Sc2TaFe2 (Cmmm)

The starting structure is a calculated one from the Alexandria database (agm005862426).

Method
We optimised the atoms and lattice with plane-wave r2SCAN in our DFT code, keeping the symmetry. For comparison we relaxed it with the hybrid HSE06 (our DFT code) and PBEsol (our DFT code).

Computing times, on virtual CPUs of a shared AMD EPYC server
Method | k-points | One run
r2SCAN (our DFT code) | 12×12×12 | 1.8 min on 1 CPU
r2SCAN (VASP) | 12×12×12 | not given
PBEsol (our DFT code) | 12×12×12 | 58 s on 1 CPU
r2SCAN+rVV10 (our DFT code) | 12×12×12 | 74 s on 1 CPU
HSE06 (our DFT code) | 10×10×10 | 54 s on 8 CPUs
RPA@r2SCAN (VASP) | n/a | not given
PBEsol+DMFT (w2dynamics) | 12×12×12 | not given
One run is the wall time to compute the 5-atom cell from scratch, at fixed geometry with those k-points, plus any analysis of its bands, orbitals and charges, which differs between methods. The RPA's time for a cell covers about twenty starts of its program, on the primitive cell and several k-meshes, which count as one run. DMFT's k-points and times are for primitive cells, which can have fewer atoms, and one run covers its bands and all the iterations of its loop.

A machine-learned potential finds that this structure, once disturbed, distorts and gains at least 32 meV per atom. The properties listed below are for a state with no moment on Fe. HSE06 tends to make a metal's bands too wide and its moments too large, so a GGA is often nearer to measurement. The density of states is a broadened average over interpolated bands, and can be 20% or more from the value at the Fermi level itself.

Structure
The crystal is orthorhombic (Cmmm). Its primitive cell in POSCAR format:
Sc2TaFe2
1.0
0 0 -2.9896
-3.0117 0 0
-1.5059 9.5431 0
Sc Fe Ta
2 2 1
Direct
0 0.8353 0.3294
0 0.1647 0.6706
0.5 0.5771 0.8458
0.5 0.4229 0.1542
0 0 0

Stability
At 0 K, PBEsol finds no imaginary vibration at the zone centre, though the machine-learned potential MACE-MPA-0 finds it unstable against strain. In r2SCAN it is unstable against its elements. The RPA's numerical error is about 5 meV per atom in a crystal with a clear gap and 15 in one without, or at times three times that, so it doesn't resolve smaller differences. Its formation energies count from magnetic elements whose own energies can be 0.1 to 0.2 eV per atom off. In RPA@r2SCAN (VASP), at the r2SCAN geometry, this crystal's formation energy from the elements is −0.064 eV/atom.

Properties
Method | Formation energy (eV/atom) | Volume per atom (Å³) | Density of states at E_F (states/eV per atom) | Highest phonon at Γ (cm⁻¹)
r2SCAN | 0.025 | 17.18 | 0.52 | n/a
HSE06 | 0.222 | 17.32 | 0.37 | n/a
PBEsol | −0.167 | 16.70 | 0.63 | 265

It has no band gap in r2SCAN, and the states at the Fermi level are mainly Sc d and Fe d. It has none in HSE06 either. Dynamical mean-field theory (PBEsol+DMFT in w2dynamics; U = 6.6 eV and J = 0.82 eV on Fe d) describes the paramagnet at 600 K. Such results depend on U and J. The paramagnet is a Fermi liquid. It has a mass enhancement of 1.1 and no large unscreened d moment.